Relaxed structures: WMoSi3C5

Biaxial strain was applied to WMoSi3C5 in the (0001) plane. Positive strain is tensile. Indices refer to the conventional cell of the ordered crystal (R3m). The atoms and the rest of the lattice relaxed, so that the only stress is the imposed one.

WMoSi3C5 (R3m), -1.5% biaxial strain in the (0001) plane, relaxed in r2SCAN (VASP):
{"group": "R3m", "cell": {"a": 3.052, "c": 41.335}, "sites": [["C", "3a", 0, 0, 0.1363], ["C", "3a", 0, 0, 0.3932], ["C", "3a", 0, 0, 0.6046], ["C", "3a", 0, 0, 0.8635], ["C", "3a", 0, 0, 0.999], ["Mo", "3a", 0, 0, 0.5534], ["Si", "3a", 0, 0, 0.3472], ["Si", "3a", 0, 0, 0.8163], ["Si", "3a", 0, 0, 0.9525], ["W", "3a", 0, 0, 0.0842]]}

WMoSi3C5 (R3m), -1.5% biaxial strain in the (0001) plane, relaxed in PBEsol (VASP):
{"group": "R3m", "cell": {"a": 3.04, "c": 41.321}, "sites": [["C", "3a", 0, 0, 0.1361], ["C", "3a", 0, 0, 0.3932], ["C", "3a", 0, 0, 0.6042], ["C", "3a", 0, 0, 0.8635], ["C", "3a", 0, 0, 0.9988], ["Mo", "3a", 0, 0, 0.5536], ["Si", "3a", 0, 0, 0.3472], ["Si", "3a", 0, 0, 0.8164], ["Si", "3a", 0, 0, 0.9524], ["W", "3a", 0, 0, 0.0845]]}

WMoSi3C5 (R3m), -3% biaxial strain in the (0001) plane, relaxed in r2SCAN (VASP):
{"group": "R3m", "cell": {"a": 3.005, "c": 41.623}, "sites": [["C", "3a", 0, 0, 0.0013], ["C", "3a", 0, 0, 0.1368], ["C", "3a", 0, 0, 0.3955], ["C", "3a", 0, 0, 0.6073], ["C", "3a", 0, 0, 0.8637], ["Mo", "3a", 0, 0, 0.4462], ["Si", "3a", 0, 0, 0.0473], ["Si", "3a", 0, 0, 0.1836], ["Si", "3a", 0, 0, 0.6528], ["W", "3a", 0, 0, 0.9155]]}

WMoSi3C5 (R3m), -3% biaxial strain in the (0001) plane, relaxed in PBEsol (VASP):
{"group": "R3m", "cell": {"a": 2.994, "c": 41.632}, "sites": [["C", "3a", 0, 0, 0.1361], ["C", "3a", 0, 0, 0.3927], ["C", "3a", 0, 0, 0.6041], ["C", "3a", 0, 0, 0.8632], ["C", "3a", 0, 0, 0.9985], ["Mo", "3a", 0, 0, 0.5539], ["Si", "3a", 0, 0, 0.3472], ["Si", "3a", 0, 0, 0.8166], ["Si", "3a", 0, 0, 0.9527], ["W", "3a", 0, 0, 0.0848]]}

WMoSi3C5 (R3m), -4.5% biaxial strain in the (0001) plane, relaxed in r2SCAN (VASP):
{"group": "R3m", "cell": {"a": 2.959, "c": 41.936}, "sites": [["C", "3a", 0, 0, 0.1363], ["C", "3a", 0, 0, 0.3921], ["C", "3a", 0, 0, 0.6044], ["C", "3a", 0, 0, 0.863], ["C", "3a", 0, 0, 0.9984], ["Mo", "3a", 0, 0, 0.5541], ["Si", "3a", 0, 0, 0.3471], ["Si", "3a", 0, 0, 0.8167], ["Si", "3a", 0, 0, 0.953], ["W", "3a", 0, 0, 0.0848]]}

WMoSi3C5 (R3m), -4.5% biaxial strain in the (0001) plane, relaxed in PBEsol (VASP):
{"group": "R3m", "cell": {"a": 2.948, "c": 41.963}, "sites": [["C", "3a", 0, 0, 0.136], ["C", "3a", 0, 0, 0.3922], ["C", "3a", 0, 0, 0.604], ["C", "3a", 0, 0, 0.8629], ["C", "3a", 0, 0, 0.9982], ["Mo", "3a", 0, 0, 0.5543], ["Si", "3a", 0, 0, 0.3472], ["Si", "3a", 0, 0, 0.817], ["Si", "3a", 0, 0, 0.953], ["W", "3a", 0, 0, 0.0852]]}

WMoSi3C5 (R3m), -4.5% biaxial strain in the (0001) plane, other dimensions held, relaxed in r2SCAN (VASP):
{"group": "R3m", "cell": {"a": 2.959, "c": 41.049}, "sites": [["C", "3a", 0, 0, 0.1364], ["C", "3a", 0, 0, 0.3923], ["C", "3a", 0, 0, 0.6045], ["C", "3a", 0, 0, 0.8629], ["C", "3a", 0, 0, 0.9985], ["Mo", "3a", 0, 0, 0.554], ["Si", "3a", 0, 0, 0.3471], ["Si", "3a", 0, 0, 0.8166], ["Si", "3a", 0, 0, 0.9528], ["W", "3a", 0, 0, 0.0848]]}

WMoSi3C5 (R3m), -4.5% biaxial strain in the (0001) plane, other dimensions held, relaxed in PBEsol (VASP):
{"group": "R3m", "cell": {"a": 2.948, "c": 41.024}, "sites": [["C", "3a", 0, 0, 0.1362], ["C", "3a", 0, 0, 0.3923], ["C", "3a", 0, 0, 0.6041], ["C", "3a", 0, 0, 0.8629], ["C", "3a", 0, 0, 0.9983], ["Mo", "3a", 0, 0, 0.5542], ["Si", "3a", 0, 0, 0.3472], ["Si", "3a", 0, 0, 0.8169], ["Si", "3a", 0, 0, 0.9528], ["W", "3a", 0, 0, 0.0852]]}
